Relaxed structures: ScCu5Ga7

In ScCu5Ga7, one Ga atom in 14 (next to 4 Cu, 9 Ga and 1 Sc) was replaced by Al, Si or Zn. All runs used one cell of 26 atoms, in which the atoms and the lattice relaxed.

ScCu5Ga7 (Cm), relaxed in r2SCAN:
{"group": "Cm", "cell": {"a": 9.82, "b": 8.677, "c": 5.123, "beta": 121.29}, "sites": [["Cu", "2a", 0.2584, 0.5, 0.2577], ["Cu", "4b", 0.2458, 0.2474, 0.4979], ["Cu", "4b", 0.2461, 0.2476, 0.9937], ["Ga", "2a", 0.1548, 0.5, 0.6545], ["Ga", "2a", 0.232, 0, 0.7328], ["Ga", "2a", 0.3498, 0, 0.3499], ["Ga", "4b", 0.005, 0.3386, 0.005], ["Ga", "4b", 0.4887, 0.3136, 0.4889], ["Sc", "2a", 0.4991, 0.5, 0.9993]]}

ScCu5Ga7 (Cm), relaxed in PBEsol:
{"group": "Cm", "cell": {"a": 9.788, "b": 8.649, "c": 5.094, "beta": 121.2}, "sites": [["Cu", "2a", 0.2587, 0.5, 0.2579], ["Cu", "4b", 0.2457, 0.2474, 0.4978], ["Cu", "4b", 0.2459, 0.2475, 0.9937], ["Ga", "2a", 0.156, 0.5, 0.6559], ["Ga", "2a", 0.2312, 0, 0.732], ["Ga", "2a", 0.3501, 0, 0.3502], ["Ga", "4b", 0.0047, 0.3383, 0.0048], ["Ga", "4b", 0.4886, 0.3144, 0.4886], ["Sc", "2a", 0.4995, 0.5, 0.9995]]}

ScCu5Ga7 (Cm), relaxed in HSE06:
{"group": "Cm", "cell": {"a": 9.914, "b": 8.746, "c": 5.165, "beta": 121.24}, "sites": [["Cu", "2a", 0.2599, 0.5, 0.2591], ["Cu", "4b", 0.2457, 0.2473, 0.498], ["Cu", "4b", 0.2459, 0.2473, 0.9936], ["Ga", "2a", 0.1542, 0.5, 0.6543], ["Ga", "2a", 0.2312, 0, 0.732], ["Ga", "2a", 0.3496, 0, 0.3497], ["Ga", "4b", 0.005, 0.3395, 0.005], ["Ga", "4b", 0.4887, 0.3129, 0.4887], ["Sc", "2a", 0.4996, 0.5, 0.9995]]}

Al substituting for Ga (next to 4 Cu, 9 Ga and 1 Sc) in ScCu5Ga7 (Cm), 1 in 14, relaxed in r2SCAN:
26
Lattice="2.55 4.3235 4.2107 2.55 -4.3235 4.2107 7.6719 -4.3235 -4.2236" pbc="T T T"
Cu 6.394 -2.209 -2.15
Al 7.671 -4.323 -1.263
Ga 7.665 -1.667 -0.106
Ga 2.554 -1.637 -0.104
Ga 10.202 -5.702 0.025
Ga 5.131 -2.945 0.038
Ga 10.202 -2.945 0.025
Sc 5.113 0 0.003
Ga 7.675 -4.323 1.333
Ga 2.544 0 1.925
Ga 7.667 0 1.913
Cu 1.275 -2.125 2.058
Cu 3.817 -2.14 2.06
Cu 6.4 -2.13 2.077
Cu 8.944 -2.114 2.061
Cu 6.4 2.13 2.077
Cu 5.11 -4.323 2.192
Cu 10.225 -4.323 2.2
Ga 5.105 0 2.944
Ga 5.104 -2.687 4.107
Ga 10.215 -2.657 4.104
Ga 7.681 -1.379 4.248
Ga 5.096 0 5.511
Cu 3.825 -2.198 6.269
Cu 6.367 -2.184 6.271
Sc 5.094 0 8.384

Al substituting for Ga (next to 4 Cu, 9 Ga and 1 Sc) in ScCu5Ga7 (Cm), 1 in 14, relaxed in PBEsol:
26
Lattice="2.5369 4.3135 4.1986 2.5369 -4.3135 4.1986 7.6314 -4.3135 -4.211" pbc="T T T"
Cu 6.359 -2.202 -2.143
Al 7.63 -4.313 -1.257
Ga 2.542 -1.617 -0.104
Ga 7.626 -1.642 -0.107
Ga 10.156 -5.697 0.025
Ga 5.096 -2.931 0.036
Ga 10.156 -2.93 0.025
Sc 5.086 0 0.005
Ga 7.633 -4.313 1.335
Ga 2.533 0 1.92
Ga 7.625 0 1.906
Cu 1.269 -2.12 2.055
Cu 3.797 -2.135 2.056
Cu 6.365 -2.126 2.067
Cu 8.896 -2.111 2.056
Cu 6.364 2.126 2.066
Cu 5.085 -4.313 2.182
Cu 10.17 -4.313 2.187
Ga 5.079 0 2.939
Ga 5.079 -2.696 4.094
Ga 10.162 -2.672 4.091
Ga 7.632 -1.382 4.234
Ga 5.07 0 5.504
Cu 3.806 -2.194 6.254
Cu 6.334 -2.178 6.255
Sc 5.071 0 8.361

Al substituting for Ga (next to 4 Cu, 9 Ga and 1 Sc) in ScCu5Ga7 (Cm), 1 in 14, relaxed in HSE06:
26
Lattice="2.575 4.3604 4.2497 2.575 -4.3604 4.2497 7.7386 -4.3604 -4.2576" pbc="T T T"
Cu 6.449 -2.227 -2.165
Al 7.738 -4.36 -1.273
Ga 2.581 -1.651 -0.102
Ga 7.735 -1.676 -0.104
Ga 10.302 -5.75 0.032
Ga 5.168 -2.973 0.041
Ga 10.302 -2.971 0.032
Sc 5.16 0 0.006
Ga 7.743 -4.36 1.335
Ga 2.569 0 1.947
Ga 7.74 0 1.935
Cu 3.85 -2.159 2.085
Cu 1.287 -2.14 2.079
Cu 6.456 -2.146 2.092
Cu 9.024 -2.133 2.085
Cu 6.456 2.146 2.092
Cu 5.159 -4.36 2.221
Cu 10.315 -4.36 2.228
Ga 5.153 0 2.973
Ga 5.156 -2.709 4.147
Ga 10.31 -2.684 4.146
Ga 7.743 -1.388 4.291
Ga 5.141 0 5.555
Cu 3.862 -2.22 6.328
Cu 6.425 -2.202 6.335
Sc 5.148 0 8.465

Si substituting for Ga (next to 4 Cu, 9 Ga and 1 Sc) in ScCu5Ga7 (Cm), 1 in 14, relaxed in r2SCAN:
26
Lattice="2.5579 4.3616 4.1651 2.5579 -4.3616 4.1651 7.6847 -4.3616 -4.1717" pbc="T T T"
Sc 7.697 -4.362 -4.141
Cu 8.954 -6.48 -2.094
Cu 6.409 -2.235 -2.118
Cu 8.954 -2.243 -2.094
Si 7.695 -4.362 -1.307
Ga 2.561 -1.613 -0.096
Ga 7.677 -1.537 -0.091
Ga 10.256 -5.789 0.034
Ga 5.114 -2.923 0.044
Ga 10.256 -2.935 0.034
Ga 7.687 -4.362 1.217
Ga 2.575 0 1.948
Cu 6.427 -2.174 2.036
Cu 8.967 -2.127 2.047
Ga 7.664 0 1.993
Cu 5.128 -4.362 2.128
Cu 10.233 -4.362 2.1
Cu 3.818 -2.166 2.052
Ga 5.11 0 2.919
Sc 7.661 -4.362 4.131
Ga 10.235 -2.825 4.074
Ga 5.119 -2.749 4.069
Ga 7.672 -1.438 4.21
Ga 5.111 0 5.459
Cu 6.376 -2.196 6.218
Cu 8.985 -2.188 6.201

Si substituting for Ga (next to 4 Cu, 9 Ga and 1 Sc) in ScCu5Ga7 (Cm), 1 in 14, relaxed in PBEsol:
26
Lattice="2.5446 4.3402 4.1569 2.5446 -4.3402 4.1569 7.6446 -4.3402 -4.1634" pbc="T T T"
Sc 7.656 -4.34 -4.126
Cu 8.908 -6.45 -2.097
Cu 6.374 -2.223 -2.115
Cu 8.908 -2.23 -2.097
Si 7.651 -4.34 -1.299
Ga 2.548 -1.606 -0.096
Ga 7.638 -1.541 -0.093
Ga 10.196 -5.757 0.031
Ga 5.091 -2.914 0.042
Ga 10.196 -2.923 0.031
Ga 7.647 -4.34 1.229
Ga 2.564 0 1.932
Cu 3.799 -2.157 2.048
Cu 6.392 -2.163 2.033
Cu 8.919 -2.117 2.042
Ga 7.62 0 1.974
Cu 5.101 -4.34 2.132
Cu 10.181 -4.34 2.104
Ga 5.085 0 2.915
Sc 7.624 -4.34 4.127
Ga 10.183 -2.799 4.064
Ga 5.093 -2.734 4.06
Ga 7.636 -1.427 4.199
Ga 5.084 0 5.46
Cu 6.344 -2.183 6.204
Cu 8.937 -2.177 6.19

Si substituting for Ga (next to 4 Cu, 9 Ga and 1 Sc) in ScCu5Ga7 (Cm), 1 in 14, relaxed in HSE06:
26
Lattice="2.5774 4.3977 4.2036 2.5774 -4.3977 4.2035 7.7441 -4.3977 -4.2107" pbc="T T T"
Sc 7.754 -4.398 -4.16
Cu 9.025 -6.538 -2.118
Cu 9.025 -2.258 -2.118
Cu 6.456 -2.249 -2.141
Si 7.752 -4.398 -1.321
Ga 2.581 -1.629 -0.096
Ga 7.736 -1.559 -0.092
Ga 10.334 -5.825 0.033
Ga 5.154 -2.958 0.044
Ga 10.334 -2.97 0.033
Ga 7.745 -4.398 1.213
Ga 2.592 0 1.963
Ga 7.726 0 2.003
Cu 10.312 -4.398 2.131
Cu 3.849 -2.181 2.071
Cu 6.475 -2.191 2.055
Cu 9.034 -2.149 2.063
Cu 5.165 -4.398 2.159
Ga 5.15 0 2.946
Ga 5.159 -2.769 4.108
Ga 10.313 -2.838 4.111
Sc 7.723 -4.398 4.171
Ga 7.732 -1.44 4.247
Ga 5.152 0 5.505
Cu 6.427 -2.216 6.274
Cu 9.052 -2.207 6.258

Zn substituting for Ga (next to 4 Cu, 9 Ga and 1 Sc) in ScCu5Ga7 (Cm), 1 in 14, relaxed in r2SCAN:
26
Lattice="2.5588 4.2834 4.2188 2.5588 -4.2834 4.2188 7.6927 -4.2834 -4.2284" pbc="T T T"
Zn 7.676 -4.283 -1.297
Ga 7.688 -1.766 -0.106
Ga 2.564 -1.631 -0.095
Ga 10.244 -5.636 0.038
Ga 5.135 -2.935 0.03
Ga 10.244 -2.931 0.038
Sc 5.139 0 0.003
Ga 7.691 -4.283 1.334
Ga 2.519 0 1.945
Ga 7.723 0 1.856
Cu 8.959 -6.443 2.066
Cu 3.833 -2.113 2.068
Cu 6.411 -2.107 2.081
Cu 8.959 -2.124 2.066
Cu 6.411 2.107 2.081
Cu 5.119 -4.283 2.216
Cu 10.256 -4.283 2.269
Ga 5.132 0 2.939
Ga 5.122 -2.652 4.124
Ga 10.247 -2.518 4.113
Ga 7.693 -1.349 4.249
Ga 5.123 0 5.525
Cu 3.852 -2.15 6.279
Cu 6.391 -2.171 6.287
Cu 3.852 2.15 6.279
Sc 5.102 0 8.407

Zn substituting for Ga (next to 4 Cu, 9 Ga and 1 Sc) in ScCu5Ga7 (Cm), 1 in 14, relaxed in PBEsol:
26
Lattice="2.5421 4.2762 4.2069 2.542 -4.2761 4.2068 7.6438 -4.2762 -4.2174" pbc="T T T"
Zn 7.627 -4.276 -1.289
Ga 7.639 -1.739 -0.107
Ga 2.546 -1.607 -0.097
Ga 10.182 -5.632 0.036
Ga 5.098 -2.923 0.028
Ga 10.182 -2.92 0.036
Sc 5.109 0 0.002
Ga 7.641 -4.276 1.33
Ga 2.496 0 1.942
Ga 7.677 0 1.853
Cu 8.902 -6.431 2.059
Cu 3.809 -2.106 2.06
Cu 6.37 -2.102 2.074
Cu 8.902 -2.121 2.059
Cu 6.37 2.102 2.074
Cu 5.087 -4.276 2.2
Cu 10.189 -4.276 2.259
Ga 5.099 0 2.935
Ga 5.088 -2.669 4.11
Ga 10.181 -2.537 4.099
Ga 7.641 -1.354 4.235
Ga 5.09 0 5.517
Cu 6.351 -2.17 6.267
Cu 3.827 -2.146 6.262
Cu 3.827 2.146 6.262
Sc 5.067 0 8.387

Zn substituting for Ga (next to 4 Cu, 9 Ga and 1 Sc) in ScCu5Ga7 (Cm), 1 in 14, relaxed in HSE06:
26
Lattice="2.5858 4.3119 4.2643 2.5858 -4.3119 4.2643 7.7687 -4.3119 -4.2709" pbc="T T T"
Zn 7.753 -4.312 -1.308
Ga 7.765 -1.784 -0.105
Ga 2.591 -1.657 -0.096
Ga 10.349 -5.67 0.042
Ga 5.184 -2.96 0.032
Ga 10.349 -2.954 0.042
Sc 5.186 0 0.01
Ga 7.768 -4.312 1.355
Ga 7.803 0 1.868
Ga 2.547 0 1.959
Cu 9.048 -6.485 2.09
Cu 3.871 -2.127 2.091
Cu 6.475 -2.118 2.101
Cu 9.048 -2.139 2.09
Cu 6.475 2.118 2.101
Cu 5.171 -4.312 2.255
Cu 10.359 -4.312 2.31
Ga 5.184 0 2.969
Ga 5.177 -2.655 4.168
Ga 10.35 -2.528 4.159
Ga 7.77 -1.352 4.297
Ga 5.177 0 5.579
Cu 3.893 -2.164 6.348
Cu 3.893 2.164 6.348
Cu 6.456 -2.185 6.356
Sc 5.163 0 8.493
